Crystal record: BaPbSnTiO6 (F-43m)

BaPbSnTiO6 was built from Ba2HfTiO6 (I4mm; itself made from BaTiO3 by substitution) by replacing 50% of the Ba by Sr in an ordered pattern, then replacing Sr by Pb, then replacing Hf by Sn.

Method
VASP relaxed the cell in PBEsol, with PBE PAW potentials (O, Ti_sv, Sn_d, Ba_sv, Pb_d), a 520 eV cutoff, Gaussian smearing of 0.1 eV. That geometry also served for r2SCAN (VASP). A copy was also relaxed with the machine-learned potential MACE-MPA-0.

Computing times, on virtual CPUs of a shared server
Method | k-points | One run
PBEsol (VASP) | 6×6×6 | 3.1 min on 1 CPU
r2SCAN (VASP) | 6×6×6 | 5.2 min on 4 CPUs
MACE-MPA-0 | n/a | under 1 s on 1 CPU
One run is the wall time to compute the 10-atom cell from scratch, at fixed geometry with those k-points, plus any analysis of its bands, orbitals and charges, which differs between methods.

A machine-learned potential finds that this structure, once disturbed, distorts and gains at least 7 meV per atom. Spin-orbit coupling is left out of the properties listed below, though the crystal holds Pb.

Properties
Method | Band gap (eV) | Formation energy (eV/atom) | Volume per atom (Å³)
PBEsol | 2.93 | −2.355 | 13.08
MACE-MPA-0 | n/a | −2.383 | 13.51
r2SCAN | 3.45 | n/a | n/a

In PBEsol the gap is nearly direct; the valence edge is mainly O p; the conduction edge is mainly Ti d and Pb p.

Stability
At 0 K, MACE-MPA-0 finds it unstable, with imaginary vibration at the zone centre (down to 79i cm⁻¹).

Structure
data_BaPbSnTiO6
_symmetry_space_group_name_H-M 'F-43m'
_symmetry_Int_Tables_number 216
_cell_length_a 8.057
_cell_length_b 8.057
_cell_length_c 8.057
_cell_angle_alpha 90
_cell_angle_beta 90
_cell_angle_gamma 90
loop_
_atom_site_label
_atom_site_fract_x
_atom_site_fract_y
_atom_site_fract_z
O1 0.0063 0.25 0.75
Ti1 0.25 0.25 0.75
Pb1 0 0 0
Ba1 0 0 0.5
Sn1 0.25 0.25 0.25

Ti has 6 O at 1.96 Å; Sn has 6 O at 2.07 Å.